Tetragonal Ta3Ag3Sn2 from first principles

Ta3Ag3Sn2 was derived from Zr3Ag3Sn2 (Pm; itself made from Ag3Sn by substitution) by replacing Zr by Ta.

We optimised the atoms and lattice with plane-wave LDA in VASP, keeping the symmetry. For comparison we relaxed it with the machine-learned potential PET-OMat-S.

Computing times, on virtual CPUs of a shared server
Method | k-points | One run
LDA (VASP) | 8×8×5 | 3.1 min on 2 CPUs
PET-OMat-S | n/a | under 1 s on 1 CPU
One run is the wall time to compute the 8-atom cell from scratch, at fixed geometry with those k-points, plus any analysis of its bands, orbitals and charges, which differs between methods.

The density of states is a broadened average over interpolated bands, and can be 20% or more from the value at the Fermi level itself.

The crystal is tetragonal (P4mm). Its primitive cell in POSCAR format:
Ta3Ag3Sn2
1.0
4.0499 0 -0.0002
0 4.0499 0
0.0004 0 8.6078
Ta Ag Sn
3 3 2
Direct
0.75 0 0.4936
0.25 0 0.2508
0.75 0.5 0.2508
0.25 0.5 0.0011
0.25 0 0.7534
0.75 0.5 0.7534
0.75 0 0.9922
0.25 0.5 0.5045

Method | Formation energy (eV/atom) | Volume per atom (Å³) | Bulk modulus (GPa) | Density of states at E_F (states/eV per atom)
LDA | 0.065 | 17.65 | n/a | 0.54
PET-OMat-S | 0.100 | 19.07 | 112 | n/a

It has no band gap in LDA, and the states at the Fermi level are mainly Ta d.

At 0 K, PET-OMat-S finds no imaginary vibration in a supercell of 32 atoms. In LDA it is unstable against its elements.